Relaxed structures: AuAl2

A uniaxial stress strained AuAl2 along [001]. Positive strain is tensile. The atoms and the rest of the lattice relaxed, so that the only stress is the imposed one.

AuAl2 (Fm-3m), -1.6% uniaxial strain along [001], relaxed in PBE (VASP):
{"group": "I4/mmm", "cell": {"a": 4.311, "c": 5.96}, "sites": [["Al", "4d", 0, 0.5, 0.25], ["Au", "2a", 0, 0, 0]]}

AuAl2 (Fm-3m), -0.8% uniaxial strain along [001], relaxed in PBE (VASP):
{"group": "I4/mmm", "cell": {"a": 4.297, "c": 6.009}, "sites": [["Al", "4d", 0, 0.5, 0.25], ["Au", "2a", 0, 0, 0]]}

AuAl2 (Fm-3m), +0.8% uniaxial strain along [001], relaxed in PBE (VASP):
{"group": "I4/mmm", "cell": {"a": 4.269, "c": 6.106}, "sites": [["Al", "4d", 0, 0.5, 0.25], ["Au", "2a", 0, 0, 0]]}

AuAl2 (Fm-3m), +1.6% uniaxial strain along [001], relaxed in PBE (VASP):
{"group": "I4/mmm", "cell": {"a": 4.256, "c": 6.154}, "sites": [["Al", "4d", 0, 0.5, 0.25], ["Au", "2a", 0, 0, 0]]}

AuAl2 (Fm-3m), +1.6% uniaxial strain along [001], other dimensions held, relaxed in PBE (VASP):
{"group": "I4/mmm", "cell": {"a": 4.283, "c": 6.154}, "sites": [["Al", "4d", 0, 0.5, 0.25], ["Au", "2a", 0, 0, 0]]}
